Relaxed structures: SnGeSi2O8

In SnGeSi2O8, every Ge atom was replaced by Hf or Pb. Each began in the structure of SnGeSi2O8, and the atoms and the lattice relaxed within its symmetry.

SnHfSi2O8 (Cmm2), relaxed in PBEsol (VASP):
{"group": "Cmm2", "cell": {"a": 6.313, "b": 6.368, "c": 5.952}, "sites": [["Hf", "2a", 0, 0, 0.0099], ["O", "4d", 0.1807, 0, 0.7186], ["O", "4d", 0.2039, 0, 0.2745], ["O", "4e", 0, 0.2956, 0.4738], ["O", "4e", 0, 0.3182, 0.0325], ["Si", "2a", 0, 0, 0.4879], ["Si", "2b", 0, 0.5, 0.2624], ["Sn", "2b", 0, 0.5, 0.741]]}

SnPbSi2O8 (Cmm2), relaxed in PBEsol (VASP):
{"group": "Cmm2", "cell": {"a": 6.348, "b": 6.43, "c": 6.052}, "sites": [["O", "4d", 0.1834, 0, 0.7109], ["O", "4d", 0.2069, 0, 0.286], ["O", "4e", 0, 0.2968, 0.4732], ["O", "4e", 0, 0.3264, 0.0296], ["Pb", "2a", 0, 0, 0.0089], ["Si", "2a", 0, 0, 0.4878], ["Si", "2b", 0, 0.5, 0.2663], ["Sn", "2b", 0, 0.5, 0.7376]]}

SnPbSi2O8 (Cmm2), relaxed in LDA (SIESTA):
{"group": "Cmm2", "cell": {"a": 6.297, "b": 6.378, "c": 6.057}, "sites": [["O", "4d", 0.1828, 0, 0.7101], ["O", "4d", 0.2076, 0, 0.2872], ["O", "4e", 0, 0.2961, 0.4723], ["O", "4e", 0, 0.3272, 0.0302], ["Pb", "2a", 0, 0, 0.0093], ["Si", "2a", 0, 0, 0.4872], ["Si", "2b", 0, 0.5, 0.2669], ["Sn", "2b", 0, 0.5, 0.737]]}

SnPbSi2O8 (Cmm2), held on the lattice of SnGeSi2O8, relaxed in PBEsol (VASP):
{"group": "Cmm2", "cell": {"a": 6.139, "b": 6.275, "c": 5.773}, "sites": [["O", "4d", 0.1756, 0.5, 0.9698], ["O", "4d", 0.2086, 0.5, 0.5272], ["O", "4e", 0, 0.1861, 0.2884], ["O", "4e", 0, 0.212, 0.7148], ["Pb", "2a", 0, 0, 0.9913], ["Si", "2a", 0, 0, 0.5125], ["Si", "2b", 0, 0.5, 0.7344], ["Sn", "2b", 0, 0.5, 0.2615]]}
